Relaxed structures: MgCdZnO3

One point defect at a time was put into MgCdZnO3: O vacancy (next to 2 Cd, 1 Mg and 1 Zn); Cd vacancy (site 1 of 2). The perfect cell has 36 atoms. Its lattice was held, and the atoms relaxed.

MgCdZnO3 (Cm), relaxed in r2SCAN (VASP):
{"group": "Cm", "cell": {"a": 14.396, "b": 3.33, "c": 6.786, "beta": 103.44}, "sites": [["Cd", "2a", 0.0105, 0, 0.0002], ["Cd", "2a", 0.3288, 0, 0.1724], ["Mg", "2a", 0.1691, 0.5, 0.8174], ["Mg", "2a", 0.332, 0, 0.6597], ["O", "2a", 0.087, 0, 0.319], ["O", "2a", 0.0953, 0, 0.7711], ["O", "2a", 0.2257, 0.5, 0.1136], ["O", "2a", 0.2542, 0.5, 0.6223], ["O", "2a", 0.4083, 0, 0.9368], ["O", "2a", 0.4222, 0, 0.4795], ["Zn", "2a", 0.0017, 0, 0.5088], ["Zn", "2a", 0.1654, 0.5, 0.3492]]}

MgCdZnO3 (Cm), relaxed in PBEsol (VASP):
{"group": "Cm", "cell": {"a": 14.414, "b": 3.33, "c": 6.766, "beta": 103.46}, "sites": [["Cd", "2a", 0.0096, 0, 0.0006], ["Cd", "2a", 0.3291, 0, 0.1723], ["Mg", "2a", 0.1685, 0.5, 0.8181], ["Mg", "2a", 0.3319, 0, 0.6586], ["O", "2a", 0.0873, 0, 0.3184], ["O", "2a", 0.0942, 0, 0.7721], ["O", "2a", 0.227, 0.5, 0.1153], ["O", "2a", 0.2538, 0.5, 0.6223], ["O", "2a", 0.4086, 0, 0.9375], ["O", "2a", 0.4228, 0, 0.4783], ["Zn", "2a", 0.0017, 0, 0.5079], ["Zn", "2a", 0.1656, 0.5, 0.3485]]}

A neutral O vacancy (next to 2 Cd, 1 Mg and 1 Zn) in MgCdZnO3 (Cm), 36-atom cell, relaxed in r2SCAN (VASP):
35
Lattice="-1.5459 3.3298 6.6075 -7.1979 4.9947 0.0342 -7.1979 -4.9947 0.0342" pbc="T T T"
Cd -7.107 1.669 0.044
Cd -7.112 -1.631 0.052
Cd -14.299 -0.037 0.099
O -11.252 -1.607 0.839
O -4.03 -0.063 0.761
Cd -10.142 0.287 1.172
Cd -2.711 1.667 1.164
Cd -10.135 3.038 1.175
O -6.369 -1.701 2.132
O -6.402 1.662 2.137
O -6.372 5.038 2.14
Zn -5.304 0 2.252
Zn -5.32 3.335 2.333
Zn -12.448 1.666 2.4
O -9.037 -0.014 3.173
O -1.835 1.66 3.195
O -9.048 3.346 3.188
Zn -7.952 -1.67 3.362
Zn -7.977 1.677 3.357
Zn -7.932 4.983 3.396
O -4.472 0.004 4.077
O -4.491 3.329 4.137
O -11.679 1.663 4.221
Mg -10.602 -0.01 4.4
Mg -3.42 1.673 4.388
Mg -10.607 3.334 4.417
O -7.039 1.669 5.143
Mg -6.074 0.004 5.178
O -14.225 3.327 5.185
O -7.024 4.995 5.164
Mg -6.011 3.329 5.435
Mg -13.21 1.663 5.504
O -9.95 -0.007 6.231
O -10.048 3.341 6.288
O -10.049 6.656 6.289

A neutral O vacancy (next to 2 Cd, 1 Mg and 1 Zn) in MgCdZnO3 (Cm), 36-atom cell, relaxed in PBEsol (VASP):
35
Lattice="-1.5459 3.3298 6.5873 -7.2069 4.9947 0.032 -7.2069 -4.9947 0.032" pbc="T T T"
Cd -7.125 1.667 0.043
Cd -7.129 -1.631 0.054
Cd -14.325 -0.038 0.095
O -11.246 -1.602 0.841
O -4.021 -0.068 0.771
Cd -10.145 0.287 1.167
Cd -2.713 1.666 1.156
Cd -10.141 3.039 1.172
O -6.372 -1.701 2.12
O -6.406 1.662 2.124
O -6.373 5.035 2.125
Zn -5.309 0.001 2.249
Zn -5.32 3.332 2.319
Zn -12.461 1.665 2.383
O -9.039 -0.012 3.15
O -1.828 1.66 3.173
O -9.051 3.347 3.164
Zn -7.959 -1.668 3.345
Zn -7.985 1.678 3.342
Zn -7.939 4.984 3.374
O -4.482 0.004 4.07
O -4.5 3.328 4.123
O -11.695 1.663 4.201
Mg -10.613 -0.01 4.376
Mg -3.42 1.672 4.369
Mg -10.617 3.334 4.395
O -7.064 1.672 5.131
O -7.047 4.995 5.149
Mg -6.089 0.005 5.178
O -14.258 3.325 5.169
Mg -6.025 3.329 5.422
Mg -13.233 1.664 5.486
O -9.957 -0.007 6.216
O -10.058 3.341 6.275
O -10.058 6.654 6.277

A neutral Cd vacancy (site 1 of 2) in MgCdZnO3 (Cm), 36-atom cell, spin-polarized, relaxed in r2SCAN (VASP):
35
Lattice="-1.5459 3.3298 6.6075 -7.1979 4.9947 0.0342 -7.1979 -4.9947 0.0342" pbc="T T T"
Cd -7.059 -1.758 0.042
O -11.283 -1.681 0.817
O -4.152 -0.002 0.778
O -11.279 1.684 0.833
Cd -9.901 -0.003 1.166
Cd -2.709 1.621 1.159
Cd -9.904 3.379 1.212
O -6.447 1.671 2.129
O -6.453 -1.673 2.154
O -6.402 5.006 2.227
Zn -5.379 0.002 2.336
Zn -12.557 1.653 2.334
Zn -5.375 3.35 2.282
O -9.05 -0.012 3.195
O -1.859 1.662 3.181
O -9.048 3.335 3.231
Zn -7.958 1.656 3.403
Zn -7.953 5 3.391
Zn -7.967 -1.672 3.451
O -4.509 -0.002 4.123
O -11.694 1.665 4.143
O -4.531 3.325 4.097
Mg -3.458 1.68 4.341
Mg -10.647 -0.024 4.362
Mg -10.634 3.332 4.414
O -7.029 1.659 5.136
O -14.116 3.328 5.081
O -7.023 4.995 5.127
Mg -6.038 3.323 5.423
Mg -6.025 0.01 5.46
Mg -13.212 1.654 5.477
O -10.058 0.062 6.195
O -9.906 3.333 6.237
O -10.061 6.607 6.208
Cd -8.604 5.095 6.638

A neutral Cd vacancy (site 1 of 2) in MgCdZnO3 (Cm), 36-atom cell, spin-polarized, relaxed in PBEsol (VASP):
35
Lattice="-1.5459 3.3298 6.5873 -7.2069 4.9947 0.032 -7.2069 -4.9947 0.032" pbc="T T T"
Cd -7.091 -1.758 0.032
O -11.285 -1.683 0.83
O -4.136 0 0.789
O -11.284 1.683 0.843
Cd -9.915 -0.003 1.156
Cd -2.7 1.624 1.151
Cd -9.91 3.374 1.2
O -6.451 -1.672 2.126
O -6.449 1.67 2.117
O -6.4 5.005 2.221
Zn -5.382 0 2.32
Zn -12.579 1.649 2.328
Zn -5.386 3.354 2.275
O -9.047 -0.011 3.171
O -1.844 1.665 3.162
O -9.047 3.338 3.211
Zn -7.96 -1.669 3.44
Zn -7.966 1.659 3.386
Zn -7.949 5.002 3.371
O -4.52 0 4.1
O -11.711 1.666 4.125
O -4.538 3.323 4.085
Mg -10.657 -0.023 4.339
Mg -3.456 1.678 4.323
Mg -10.649 3.335 4.389
O -7.051 1.661 5.126
O -14.141 3.328 5.066
O -7.05 4.994 5.127
Mg -6.041 0.005 5.442
Mg -6.05 3.325 5.411
Mg -13.239 1.659 5.461
O -10.073 0.068 6.177
O -9.922 3.333 6.222
O -10.078 6.594 6.192
Cd -8.636 5.094 6.617
